Relaxed structures: SnHg3S4

The Sn and Hg atoms of SnHg3S4 were arranged in different patterns on the sites that they share. All patterns used one cell of 16 atoms with 8 of these sites, and the atoms and the lattice relaxed.

SnHg3S4 (Fmm2), relaxed in PBEsol (VASP):
{"group": "Fmm2", "cell": {"a": 8.515, "b": 8.515, "c": 11.997}, "sites": [["Hg", "4a", 0, 0, 0], ["Hg", "8b", 0.25, 0.25, 0.25], ["S", "8c", 0, 0.2368, 0.8689], ["S", "8d", 0.2368, 0, 0.1311], ["Sn", "4a", 0, 0, 0.5]]}

SnHg3S4 (I-42m), relaxed in PBEsol (VASP):
{"group": "I-42m", "cell": {"a": 6.021, "c": 11.997}, "sites": [["Hg", "2a", 0, 0, 0], ["Hg", "4d", 0, 0.5, 0.25], ["S", "8i", 0.2368, 0.2368, 0.8689], ["Sn", "2b", 0, 0, 0.5]]}
